Orthorhombic MgCd3Se3Te from first principles

This crystal was modelled from MgPb3Se3Te (Pmm2; itself made from PbSe by substitution) by replacing Pb by Cd.

The geometry is from r2SCAN (VASP, 450 eV cutoff) under symmetry constraints. Single-point runs followed with the hybrid HSE06 (VASP). Values from PBEsol (VASP) and the machine-learned potential MACE-MPA-0 follow a separate relaxation.

Computing times, on virtual CPUs of a shared Intel Xeon server
Method | k-points | One run
r2SCAN (VASP) | 10×7×5 | 4.2 min on 2 CPUs
PBEsol (VASP) | 10×7×5 | 2.3 min on 1 CPU
SCAN (VASP) | 10×7×5 | 3.3 min on 4 CPUs
HSE06 (VASP) | 10×6×6 | 40 min on 16 CPUs
MACE-MPA-0 | n/a | under 1 s on 1 CPU
One run is the wall time to compute the 8-atom cell from scratch, at fixed geometry with those k-points, plus any analysis of its bands, orbitals and charges, which differs between methods. HSE06 (VASP) takes its exact exchange from every second k-point along each axis.

Optical values are for the mean permittivity over polarisations, from direct transitions, broadened by 0.1 eV or more, and lack excitons, local fields and phonons. They have a k-mesh of their own (14×10×8), which can leave them a few per cent off. Free electrons have Gaussian fillings of 0.2 eV here, and an assumed damping of 0.1 eV. In tests on transparent crystals, the index at 589 nm was typically 11% too high in PBEsol and 6% too high in r2SCAN. In tests on known metals, the reflectance of orange or red light was typically 5 points off, but up to 30 in coloured ones such as copper and gold. In tests on known crystals, the index and extinction at 193 nm were typically 0.1 off, and at times 0.6. HSE06 tends to make a metal's bands too wide and its moments too large, so a GGA is often nearer to measurement. The density of states is a broadened average over interpolated bands, and can be 20% or more from the value at the Fermi level itself.

data_MgCd3Se3Te
_symmetry_space_group_name_H-M 'Pmm2'
_symmetry_Int_Tables_number 25
_cell_length_a 4.062
_cell_length_b 5.75
_cell_length_c 8.157
_cell_angle_alpha 90
_cell_angle_beta 90
_cell_angle_gamma 90
loop_
_atom_site_label
_atom_site_fract_x
_atom_site_fract_y
_atom_site_fract_z
Mg1 0.5 0.5 0.7716
Se1 0.5 0 0.2425
Se2 0 0.5 0.9918
Se3 0.5 0 0.7554
Te1 0 0.5 0.5059
Cd1 0 0 0.9972
Cd2 0 0 0.4992
Cd3 0.5 0.5 0.2364

Property | r2SCAN | HSE06 | PBEsol | MACE-MPA-0
Formation energy (eV/atom) | −0.739 | n/a | −0.568 | −0.588
Volume per atom (Å³) | 23.81 | n/a | 23.18 | 24.41
Reflectance at 589 nm (%) | 31.5 | n/a | 36.2 | n/a
Refractive index at 589 nm | 3.55 | n/a | 3.97 | n/a
Extinction coefficient at 193 nm | 2.00 | n/a | 1.76 | n/a
Density of states at E_F (states/eV per atom) | 0.10 | 0.03 | 0.21 | n/a

It has no band gap in r2SCAN, and the states at the Fermi level are mainly Se p and Te p. It has none in HSE06 either.

At 0 K, MACE-MPA-0 finds a vibration that is very soft or unstable.